Orthorhombic Cs2PbSnI5Br from first principles

This crystal was modelled from Cs2PbSnBr6 (P4/mmm; itself made from CsPbBr3 by substitution) by replacing 83.3% of the Br by I in an ordered pattern.

We optimised the atoms and lattice with plane-wave PBEsol in GPAW, keeping the symmetry. We then ran the hybrid HSE03 (VASP) on the result. For comparison we relaxed it with the machine-learned potential SevenNet-l3i5.

Computing times, on virtual CPUs of a shared server
Method | k-points | One run
PBEsol (GPAW) | 5×5×3 | 6.8 min on 2 CPUs
HSE03 (VASP) | 3×3×1 | not given
SevenNet-l3i5 | n/a | under 1 s on 1 CPU
One run is the wall time to compute the 10-atom cell from scratch, at fixed geometry with those k-points, plus any analysis of its bands, orbitals and charges, which differs between methods.

A machine-learned potential finds that this structure, once disturbed, distorts and gains at least 28 meV per atom. Spin-orbit coupling is left out of the properties listed below, though the crystal holds I and Pb. The formation energy's elemental references include the Br2 molecule and the I2 molecule.

The crystal is orthorhombic (Pmmm). Its primitive cell in extended XYZ format, in Å:
10
Lattice="6.0239 0 0 0 6.1811 0 0 0 12.3959" pbc="T T T"
I 3.012 0 6.198
I 3.012 3.091 9.341
I 0 3.091 6.198
I 3.012 0 0
I 3.012 3.091 3.055
Br 0 3.091 0
Sn 3.012 3.091 0
Cs 0 0 9.404
Cs 0 0 2.992
Pb 3.012 3.091 6.198

Property | Method and value
Band gap (eV) | PBEsol gives 0.59, HSE03 gives 0.94
Formation energy (eV/atom) | PBEsol gives −1.187, SevenNet-l3i5 gives −1.126
Volume per atom (Å³) | PBEsol gives 46.16, SevenNet-l3i5 gives 49.55
Bulk modulus (GPa) | SevenNet-l3i5 gives 19

In PBEsol the gap is direct; the valence edge is mainly I p and Sn s; the conduction edge is mainly Sn p and Pb p. Local-orbital revPBE+D3(BJ) in the program SIESTA disagrees on the formation energy, giving −1.557 eV/atom.

At 0 K, SevenNet-l3i5 finds it unstable, with imaginary vibration at the zone centre (down to 101i cm⁻¹).